Crystal record: Mn2Ag2F7 (Imma)

The starting structure is that of Na2Fe2F7 (Imm2), with Fe replaced by Mn, and Na replaced by Ag.

Method
VASP relaxed the atoms and the lattice in PBE+U, with PBE PAW potentials (F, Mn_pv, Ag), a 520 eV cutoff, Gaussian smearing of 0.05 eV, U = 3.9 eV on Mn d and 4×4×4 k-points along the computed cell's own vectors. r2SCAN was run once at that geometry, with no U, from the same starting spins. The spins are collinear and spin–orbit coupling is left out, so no moment has an orbital part. An atom's moment is the part within a sphere round it, so the atoms' moments needn't add up to the cell's. In a test, such moments on V to Ni lay typically 0.2 to 0.4 μB from measured ordered moments. In a test, a search of spin orders like the one below ended with antiparallel spins for three in four known antiferromagnets, and with parallel ones for seven in eight ferromagnets.

Computing times, on virtual CPUs of a shared server
Method | k-points | Work | Runs | Total CPU time
PBE+U (VASP) | 4×4×4 | 1 cell of 22 atoms, relaxed | 4 | 4.6 h
r2SCAN (VASP) | 4×4×4 | 1 cell of 22 atoms, fixed geometry | 1 | 2.5 h
A total includes any relaxation, mostly from another method's geometry, and further runs for band edges, spin states, other properties or references, whose cells and meshes can differ.

The PBE+U formation energy is against the pure elements, each relaxed by the same method but with no U on Mn. It includes the fitted corrections of Wang et al. (2021) that the Materials Project uses: −0.462 eV for each F and −1.668 eV for each Mn. In a test on known compounds, such values lay typically 0.05 eV per atom from measured enthalpies, and over 0.18 in one case of ten. It doesn't show whether the crystal is stable against other compounds.

Structure
The crystal is orthorhombic (Imma). Its 22-atom cell in fractional coordinates:
a, b, c = 7.676, 7.676, 7.676 Å; α, β, γ = 120.56°, 91.12°, 118.16°
F 0.5276 0.8767 0.6509
F 0.2258 0.8767 0.3491
F 0.2027 0.384 0.4565
F 0.9276 0.7462 0.5435
F 0.9276 0.384 0.1813
F 0.2027 0.7462 0.8187
F 0.5728 0.5293 0.6813
F 0.8479 0.8915 0.3187
F 0.8479 0.5293 0.9565
F 0.5728 0.8915 0.0435
F 0.9878 0.9878 0
F 0.2479 0.3988 0.8491
F 0.5497 0.3988 0.1509
F 0.7877 0.2877 0.5
Mn 0.3878 0.6378 0.75
Mn 0.8878 0.6378 0.25
Mn 0.8878 0.6378 0.75
Mn 0.8878 0.1378 0.25
Ag 0.8878 0.1378 0.75
Ag 0.3878 0.1378 0.25
Ag 0.3878 0.1378 0.75
Ag 0.3878 0.6378 0.25

Spin moments in μB, in the same order of atoms:
PBE+U: 0.04 0.04 0.00 0.00 0.00 0.00 0.00 0.00 0.00 0.00 0.02 0.04 0.04 0.02 4.04 4.04 4.57 4.57 0.00 0.00 0.00 0.00
r2SCAN: 0.04 0.04 0.03 0.03 0.03 0.03 0.03 0.03 0.03 0.03 0.04 0.04 0.04 0.04 4.00 4.00 4.45 4.45 0.00 0.00 0.00 0.00

Results
Property | Method and value
Net spin moment of the 22-atom cell | PBE+U gives 18.00 μB, r2SCAN gives 18.00 μB
Formation energy | PBE+U gives −2.283 eV/atom
Volume | PBE+U gives 14.67 Å³ per atom

In PBE+U the state given has parallel spins, and a gap at the computed k-points. Its spins started with sizes of 5 μB on Mn. The crystal was first relaxed from a start with parallel spins, and two other patterns of signs were then tried at that geometry. The first state is the one given. The nearest other had antiparallel spins that don't cancel, with a net moment of 10.00 μB for this cell, and lay 46 meV per atom of Mn above it. An order that wasn't tried may lie lower. The relaxation kept the symmetry of the atoms and their starting spins. Any distortions of under 0.02 Å were then averaged out. The crystal started in the space group Imm2 and ended in Imma.